Pb2ZnSeS2 (C2/c)

Pb2ZnSeS2 was modelled from Pb2SnS3 (Imm2) by replacing 33.3% of the S by Se in an ordered pattern, then replacing Sn by Zn.

The geometry is from PBEsol (420 eV cutoff) under symmetry constraints. Values from the hybrid HSE06, the machine-learned potential MACE-MPA-0 and r2SCAN follow a separate relaxation.

Computing times, on virtual CPUs of a shared AMD EPYC server
Method | k-points | One run
PBEsol | 5×5×5 | 80 s on 1 CPU
r2SCAN | 5×5×5 | 99 s on 1 CPU
HSE06 | 5×5×5 | 72 s on 8 CPUs
MACE-MPA-0 | n/a | under 1 s on 1 CPU
One run is the wall time to compute the 12-atom cell from scratch, at fixed geometry with those k-points, plus any analysis of its bands, orbitals and charges, which differs between methods.

A machine-learned potential finds that this structure, once disturbed, distorts and gains at least 26 meV per atom. Spin-orbit coupling is left out of the properties listed below, though the crystal holds Pb. The formation energy's elemental references include the S8 molecule.

Property | PBEsol | HSE06 | MACE-MPA-0 | r2SCAN
Band gap (eV) | 0.62 | 1.35 | n/a | 1.09
Formation energy (eV/atom) | −0.491 | −0.554 | −0.473 | −0.627
Volume per atom (Å³) | 23.42 | 24.57 | 25.46 | 24.49
Harmonic-mean electron mass (m_e) | n/a | 0.287 | n/a | n/a
Harmonic-mean hole mass (m_e) | n/a | 0.37 | n/a | 0.38
Highest TO phonon at Γ (cm⁻¹) | 300 | n/a | 294 | 315

In PBEsol the gap is indirect; the valence edge is mainly Se p and S p.

At 0 K, PBEsol finds it unstable, with imaginary vibration at the zone centre (down to 122i cm⁻¹).

Monoclinic, C2/c (No. 15), with a = 6.871 Å, b = 12.823 Å, c = 7.027 Å, β = 114.8°
S 4e (0, 0.2326, 1/4), 4e (0, 0.6408, 1/4)
Se 4e (0, 0.0908, 3/4)
Zn 4c (1/4, 1/4, 0)
Pb 8f (0.266, 0.0867, 0.502)

Zn has 4 S at 2.34 to 2.94 and 2 Se at 2.77 Å; Pb has 3 S at 2.70 to 2.94 and 2 Se at 2.99 to 3.01 Å.